Relaxed structures: Ti4MoIr3

In Ti4MoIr3, every Mo atom was replaced by V, Ta or W. Each began in the structure of Ti4MoIr3, and the atoms and the lattice relaxed within its symmetry.

Ti4TaIr3 (I4/mmm), relaxed in PBEsol:
{"group": "I4/mmm", "cell": {"a": 4.389, "c": 12.387}, "sites": [["Ir", "2b", 0, 0, 0.5], ["Ir", "4e", 0, 0, 0.2519], ["Ta", "2a", 0, 0, 0], ["Ti", "8g", 0, 0.5, 0.1245]]}

Ti4WIr3 (I4/mmm), relaxed in PBEsol:
{"group": "I4/mmm", "cell": {"a": 4.385, "c": 12.234}, "sites": [["Ir", "2b", 0, 0, 0.5], ["Ir", "4e", 0, 0, 0.252], ["Ti", "8g", 0, 0.5, 0.1242], ["W", "2a", 0, 0, 0]]}
